Computed properties of LaPdCu2 (R3m)

LaPdCu2 was modelled from LaNiCu2 (R3m) by replacing Ni by Pd.

We optimised the atoms and lattice with plane-wave r2SCAN in our DFT code, keeping the symmetry. For comparison we relaxed it with the hybrid HSE06 (our DFT code), PBEsol (our DFT code) and the machine-learned potential PET-OMat-S.

Computing times, on virtual CPUs of a shared AMD EPYC server
Method | k-points | One run
r2SCAN (our DFT code) | 11×11×11 | 63 s on 1 CPU
PBEsol (our DFT code) | 11×11×11 | 41 s on 1 CPU
r2SCAN+rVV10 (our DFT code) | 11×11×11 | 57 s on 1 CPU
HSE06 (our DFT code) | 9×9×9 | 60 s on 6 CPUs
PET-OMat-S | n/a | under 1 s on 1 CPU
One run is the wall time to compute the 4-atom cell from scratch, at fixed geometry with those k-points, plus any analysis of its bands, orbitals and charges, which differs between methods.

The Fermi velocity is from interpolated bands, which at times puts it 10 to 20% too low. HSE06 tends to make a metal's bands too wide and its moments too large, so a GGA is often nearer to measurement. The density of states is a broadened average over interpolated bands, and can be 20% or more from the value at the Fermi level itself.

The crystal is trigonal (R3m). Its primitive cell in POSCAR format:
LaPdCu2
1.0
-4.2636 0 0
2.1318 -3.6924 0
2.1318 1.2308 4.9136
Pd Cu La
1 2 1
Direct
0.5826 0.7913 0.3739
0.0118 0.5059 0.5176
0.3966 0.1983 0.5949
0.994 0.997 0.9911

At 0 K, r2SCAN finds no imaginary vibration at the zone centre.

Property | r2SCAN | HSE06 | PBEsol | PET-OMat-S
Formation energy (eV/atom) | −0.382 | −0.446 | −0.335 | −0.385
Volume per atom (Å³) | 19.34 | 19.78 | 18.72 | 19.61
Bulk modulus (GPa) | n/a | n/a | 89 | 78
Density of states at E_F (states/eV per atom) | 0.48 | 0.38 | 0.51 | n/a
Shear modulus (GPa) | n/a | n/a | 29 | 27
Debye temperature from elasticity (K) | n/a | n/a | 237 | 228
Highest phonon at Γ (cm⁻¹) | 216 | 201 | 227 | 208
Mean Fermi velocity (10⁵ m/s) | 4.4 | 5.8 | 4.2 | n/a

It has no band gap in r2SCAN. It has none in HSE06 either. TM in the program VASP has no result, as its relaxation didn't settle in 14 steps.